Crystal record: HfSn2PtS8 (P2/m)

HfSn2PtS8 was derived from ZrSn2PtSe8 (P2/m; itself made from PtSe2 by substitution) by replacing Zr by Hf, then replacing Se by S.

How was it computed?
We optimised the atoms and lattice with plane-wave r2SCAN+D3(BJ) in VASP, keeping the symmetry. We then ran the hybrid HSE06+D3(BJ) (VASP) and the hybrid M08-SO (VASP) on the result. For comparison we relaxed it with rev-vdW-DF2 (VASP).

Computing times, on virtual CPUs of a shared Intel Xeon server
Method | k-points | One run
r2SCAN+D3(BJ) (VASP) | 4×3×4 | not given
r2SCAN+D3(BJ) (GPAW) | 4×3×4 | 14 min on 8 CPUs
rev-vdW-DF2 (VASP) | 4×3×4 | not given
SCAN (VASP) | 4×3×4 | not given
SCAN+rVV10 (VASP) | 4×3×4 | not given
M08-SO (VASP) | 2×2×2 | not given
HSE06+D3(BJ) (VASP) | 2×2×2 | not given
One run is the wall time to compute the 12-atom cell from scratch, at fixed geometry with those k-points, plus any analysis of its bands, orbitals and charges, which differs between methods.

Spin-orbit coupling is left out of the properties listed below, though the crystal holds Pt. The formation energy's elemental references include the S8 molecule. M08-SO is a global hybrid meta-GGA of the Minnesota family, with many parameters that were fitted to molecules. M08-SO typically makes a semiconductor's gap 1.7 eV too wide.

Where are the atoms?
The crystal is monoclinic (P2/m). Its primitive cell in POSCAR format:
HfSn2PtS8
1.0
5.8869 0 0.0147
0 7.1578 0
0.0171 0 6.2929
S Hf Sn Pt
8 1 2 1
Direct
0.2511 0 0.8321
0.7613 0.7359 0.661
0.2338 0.5 0.8075
0.7613 0.2641 0.661
0.2387 0.2641 0.339
0.7489 0 0.1679
0.2387 0.7359 0.339
0.7662 0.5 0.1925
0 0 0.5
0 0.7484 0
0 0.2516 0
0 0.5 0.5

Hf has 6 S at 2.56 to 2.57 Å; Sn has 6 S at 2.55 to 2.56 Å; Pt has 6 S at 2.38 to 2.42 Å.

What does the calculation predict?
Method | Band gap (eV) | Formation energy (eV/atom) | Volume per atom (Å³) | Harmonic-mean hole mass (m_e)
r2SCAN+D3(BJ) | 1.27 | −0.846 | 22.10 | 1.15
HSE06+D3(BJ) | 1.74 | n/a | n/a | n/a
rev-vdW-DF2 | 0.79 | −0.765 | 22.11 | 0.92
M08-SO | 3.74 | n/a | n/a | n/a

In r2SCAN+D3(BJ) the gap is indirect; the valence edge is mainly S p; the conduction edge is mainly Hf d, Sn s and S p.